Relaxed structures: Au3Sn6BiSb2

A uniaxial stress strained Au3Sn6BiSb2 along [001]. Positive strain is tensile. Indices refer to the conventional cell of the ordered crystal (C2/m). The atoms and the rest of the lattice relaxed, so that the only stress is the imposed one.

Au3Sn6BiSb2 (C2/m), relaxed in r2SCAN:
{"group": "C2/m", "cell": {"a": 7.356, "b": 12.728, "c": 7.123, "beta": 110.13}, "sites": [["Au", "2b", 0, 0.5, 0], ["Au", "4g", 0, 0.1636, 0], ["Bi", "2c", 0, 0, 0.5], ["Sb", "4h", 0, 0.3339, 0.5], ["Sn", "4i", 0.2474, 0, 0.2189], ["Sn", "8j", 0.2347, 0.329, 0.2183]]}

Au3Sn6BiSb2 (C2/m), relaxed in HSE06:
{"group": "C2/m", "cell": {"a": 7.367, "b": 12.776, "c": 7.072, "beta": 110.48}, "sites": [["Au", "2b", 0, 0.5, 0], ["Au", "4g", 0, 0.1628, 0], ["Bi", "2c", 0, 0, 0.5], ["Sb", "4h", 0, 0.334, 0.5], ["Sn", "4i", 0.2484, 0, 0.2203], ["Sn", "8j", 0.234, 0.3286, 0.2183]]}

Au3Sn6BiSb2 (C2/m), relaxed in HISS:
{"group": "C2/m", "cell": {"a": 7.344, "b": 12.722, "c": 7.055, "beta": 110.4}, "sites": [["Au", "2b", 0, 0.5, 0], ["Au", "4g", 0, 0.1628, 0], ["Bi", "2c", 0, 0, 0.5], ["Sb", "4h", 0, 0.3341, 0.5], ["Sn", "4i", 0.249, 0, 0.2211], ["Sn", "8j", 0.2341, 0.3285, 0.2191]]}

Au3Sn6BiSb2 (C2/m), -1.5% uniaxial strain along [001], relaxed in r2SCAN:
{"group": "C2/m", "cell": {"a": 7.427, "b": 12.738, "c": 7.012, "beta": 109.93}, "sites": [["Au", "2b", 0, 0.5, 0], ["Au", "4g", 0, 0.1634, 0], ["Bi", "2c", 0, 0, 0.5], ["Sb", "4h", 0, 0.3336, 0.5], ["Sn", "4i", 0.2471, 0, 0.2181], ["Sn", "8j", 0.2344, 0.3289, 0.2172]]}

Au3Sn6BiSb2 (C2/m), -1.5% uniaxial strain along [001], relaxed in PBEsol:
{"group": "C2/m", "cell": {"a": 7.376, "b": 12.594, "c": 6.966, "beta": 109.84}, "sites": [["Au", "2b", 0, 0.5, 0], ["Au", "4g", 0, 0.1626, 0], ["Bi", "2c", 0, 0, 0.5], ["Sb", "4h", 0, 0.3331, 0.5], ["Sn", "4i", 0.2466, 0, 0.217], ["Sn", "8j", 0.2332, 0.3291, 0.2141]]}

Au3Sn6BiSb2 (C2/m), -1.5% uniaxial strain along [001], relaxed in HSE06:
{"group": "C2/m", "cell": {"a": 7.439, "b": 12.778, "c": 6.965, "beta": 110.28}, "sites": [["Au", "2b", 0, 0.5, 0], ["Au", "4g", 0, 0.1623, 0], ["Bi", "2c", 0, 0, 0.5], ["Sb", "4h", 0, 0.3335, 0.5], ["Sn", "4i", 0.2485, 0, 0.2196], ["Sn", "8j", 0.2337, 0.3285, 0.2168]]}

Au3Sn6BiSb2 (C2/m), -1.5% uniaxial strain along [001], relaxed in HISS:
{"group": "C2/m", "cell": {"a": 7.41, "b": 12.729, "c": 6.949, "beta": 110.22}, "sites": [["Au", "2b", 0, 0.5, 0], ["Au", "4g", 0, 0.1624, 0], ["Bi", "2c", 0, 0, 0.5], ["Sb", "4h", 0, 0.3336, 0.5], ["Sn", "4i", 0.249, 0, 0.2202], ["Sn", "8j", 0.234, 0.3283, 0.2175]]}

Au3Sn6BiSb2 (C2/m), -0.75% uniaxial strain along [001], relaxed in r2SCAN:
{"group": "C2/m", "cell": {"a": 7.392, "b": 12.734, "c": 7.065, "beta": 110.01}, "sites": [["Au", "2b", 0, 0.5, 0], ["Au", "4g", 0, 0.1636, 0], ["Bi", "2c", 0, 0, 0.5], ["Sb", "4h", 0, 0.3338, 0.5], ["Sn", "4i", 0.2469, 0, 0.2182], ["Sn", "8j", 0.2345, 0.329, 0.2178]]}

Au3Sn6BiSb2 (C2/m), -0.75% uniaxial strain along [001], relaxed in PBEsol:
{"group": "C2/m", "cell": {"a": 7.332, "b": 12.595, "c": 7.019, "beta": 109.89}, "sites": [["Au", "2b", 0, 0.5, 0], ["Au", "4g", 0, 0.1628, 0], ["Bi", "2c", 0, 0, 0.5], ["Sb", "4h", 0, 0.3334, 0.5], ["Sn", "4i", 0.2467, 0, 0.2172], ["Sn", "8j", 0.2335, 0.3292, 0.2145]]}

Au3Sn6BiSb2 (C2/m), -0.75% uniaxial strain along [001], relaxed in HSE06:
{"group": "C2/m", "cell": {"a": 7.407, "b": 12.768, "c": 7.018, "beta": 110.33}, "sites": [["Au", "2b", 0, 0.5, 0], ["Au", "4g", 0, 0.1626, 0], ["Bi", "2c", 0, 0, 0.5], ["Sb", "4h", 0, 0.3337, 0.5], ["Sn", "4i", 0.2485, 0, 0.2199], ["Sn", "8j", 0.2339, 0.3285, 0.2176]]}

Au3Sn6BiSb2 (C2/m), -0.75% uniaxial strain along [001], relaxed in HISS:
{"group": "C2/m", "cell": {"a": 7.377, "b": 12.724, "c": 7.002, "beta": 110.29}, "sites": [["Au", "2b", 0, 0.5, 0], ["Au", "4g", 0, 0.1626, 0], ["Bi", "2c", 0, 0, 0.5], ["Sb", "4h", 0, 0.3339, 0.5], ["Sn", "4i", 0.249, 0, 0.2206], ["Sn", "8j", 0.2341, 0.3284, 0.2184]]}

Au3Sn6BiSb2 (C2/m), +0.75% uniaxial strain along [001], relaxed in r2SCAN:
{"group": "C2/m", "cell": {"a": 7.323, "b": 12.721, "c": 7.172, "beta": 110.19}, "sites": [["Au", "2b", 0, 0.5, 0], ["Au", "4g", 0, 0.1637, 0], ["Bi", "2c", 0, 0, 0.5], ["Sb", "4h", 0, 0.3341, 0.5], ["Sn", "4i", 0.2475, 0, 0.2192], ["Sn", "8j", 0.2349, 0.329, 0.2187]]}

Au3Sn6BiSb2 (C2/m), +0.75% uniaxial strain along [001], relaxed in PBEsol:
{"group": "C2/m", "cell": {"a": 7.26, "b": 12.567, "c": 7.125, "beta": 109.92}, "sites": [["Au", "2b", 0, 0.5, 0], ["Au", "4g", 0, 0.163, 0], ["Bi", "2c", 0, 0, 0.5], ["Sb", "4h", 0, 0.3338, 0.5], ["Sn", "4i", 0.2471, 0, 0.218], ["Sn", "8j", 0.2342, 0.3292, 0.2155]]}

Au3Sn6BiSb2 (C2/m), +0.75% uniaxial strain along [001], relaxed in HSE06:
{"group": "C2/m", "cell": {"a": 7.33, "b": 12.781, "c": 7.124, "beta": 110.61}, "sites": [["Au", "2b", 0, 0.5, 0], ["Au", "4g", 0, 0.1629, 0], ["Bi", "2c", 0, 0, 0.5], ["Sb", "4h", 0, 0.3342, 0.5], ["Sn", "4i", 0.2487, 0, 0.2208], ["Sn", "8j", 0.2342, 0.3287, 0.2188]]}

Au3Sn6BiSb2 (C2/m), +0.75% uniaxial strain along [001], relaxed in HISS:
{"group": "C2/m", "cell": {"a": 7.311, "b": 12.719, "c": 7.107, "beta": 110.51}, "sites": [["Au", "2b", 0, 0.5, 0], ["Au", "4g", 0, 0.1629, 0], ["Bi", "2c", 0, 0, 0.5], ["Sb", "4h", 0, 0.3343, 0.5], ["Sn", "4i", 0.2492, 0, 0.2218], ["Sn", "8j", 0.2342, 0.3285, 0.2199]]}

Au3Sn6BiSb2 (C2/m), +1.5% uniaxial strain along [001], relaxed in r2SCAN:
{"group": "C2/m", "cell": {"a": 7.286, "b": 12.715, "c": 7.225, "beta": 110.28}, "sites": [["Au", "2b", 0, 0.5, 0], ["Au", "4g", 0, 0.1638, 0], ["Bi", "2c", 0, 0, 0.5], ["Sb", "4h", 0, 0.3343, 0.5], ["Sn", "4i", 0.2478, 0, 0.2196], ["Sn", "8j", 0.2353, 0.329, 0.2192]]}

Au3Sn6BiSb2 (C2/m), +1.5% uniaxial strain along [001], relaxed in PBEsol:
{"group": "C2/m", "cell": {"a": 7.233, "b": 12.537, "c": 7.178, "beta": 109.9}, "sites": [["Au", "2b", 0, 0.5, 0], ["Au", "4g", 0, 0.163, 0], ["Bi", "2c", 0, 0, 0.5], ["Sb", "4h", 0, 0.3339, 0.5], ["Sn", "4i", 0.2475, 0, 0.2186], ["Sn", "8j", 0.2345, 0.3292, 0.2162]]}

Au3Sn6BiSb2 (C2/m), +1.5% uniaxial strain along [001], relaxed in HSE06:
{"group": "C2/m", "cell": {"a": 7.289, "b": 12.779, "c": 7.176, "beta": 110.71}, "sites": [["Au", "2b", 0, 0.5, 0], ["Au", "4g", 0, 0.163, 0], ["Bi", "2c", 0, 0, 0.5], ["Sb", "4h", 0, 0.3344, 0.5], ["Sn", "4i", 0.2491, 0, 0.2211], ["Sn", "8j", 0.2347, 0.3286, 0.2193]]}

Au3Sn6BiSb2 (C2/m), +1.5% uniaxial strain along [001], relaxed in HISS:
{"group": "C2/m", "cell": {"a": 7.274, "b": 12.71, "c": 7.16, "beta": 110.57}, "sites": [["Au", "2b", 0, 0.5, 0], ["Au", "4g", 0, 0.163, 0], ["Bi", "2c", 0, 0, 0.5], ["Sb", "4h", 0, 0.3345, 0.5], ["Sn", "4i", 0.2497, 0, 0.2223], ["Sn", "8j", 0.2346, 0.3285, 0.2204]]}

Au3Sn6BiSb2 (C2/m), +1.5% uniaxial strain along [001], other dimensions held, relaxed in r2SCAN:
{"group": "C2/m", "cell": {"a": 7.371, "b": 12.731, "c": 7.225, "beta": 110.41}, "sites": [["Au", "2b", 0, 0.5, 0], ["Au", "4g", 0, 0.1638, 0], ["Bi", "2c", 0, 0, 0.5], ["Sb", "4h", 0, 0.3342, 0.5], ["Sn", "4i", 0.2475, 0, 0.2191], ["Sn", "8j", 0.2347, 0.329, 0.219]]}

Au3Sn6BiSb2 (C2/m), +1.5% uniaxial strain along [001], other dimensions held, relaxed in PBEsol:
{"group": "C2/m", "cell": {"a": 7.305, "b": 12.588, "c": 7.178, "beta": 110.2}, "sites": [["Au", "2b", 0, 0.5, 0], ["Au", "4g", 0, 0.1631, 0], ["Bi", "2c", 0, 0, 0.5], ["Sb", "4h", 0, 0.3339, 0.5], ["Sn", "4i", 0.2471, 0, 0.2175], ["Sn", "8j", 0.2341, 0.3292, 0.2156]]}

Au3Sn6BiSb2 (C2/m), +1.5% uniaxial strain along [001], other dimensions held, relaxed in HSE06:
{"group": "C2/m", "cell": {"a": 7.383, "b": 12.772, "c": 7.177, "beta": 110.74}, "sites": [["Au", "2b", 0, 0.5, 0], ["Au", "4g", 0, 0.163, 0], ["Bi", "2c", 0, 0, 0.5], ["Sb", "4h", 0, 0.3342, 0.5], ["Sn", "4i", 0.2487, 0, 0.2208], ["Sn", "8j", 0.234, 0.3286, 0.2194]]}

Au3Sn6BiSb2 (C2/m), +1.5% uniaxial strain along [001], other dimensions held, relaxed in HISS:
{"group": "C2/m", "cell": {"a": 7.358, "b": 12.722, "c": 7.16, "beta": 110.68}, "sites": [["Au", "2b", 0, 0.5, 0], ["Au", "4g", 0, 0.163, 0], ["Bi", "2c", 0, 0, 0.5], ["Sb", "4h", 0, 0.3344, 0.5], ["Sn", "4i", 0.2492, 0, 0.2219], ["Sn", "8j", 0.2339, 0.3285, 0.2206]]}
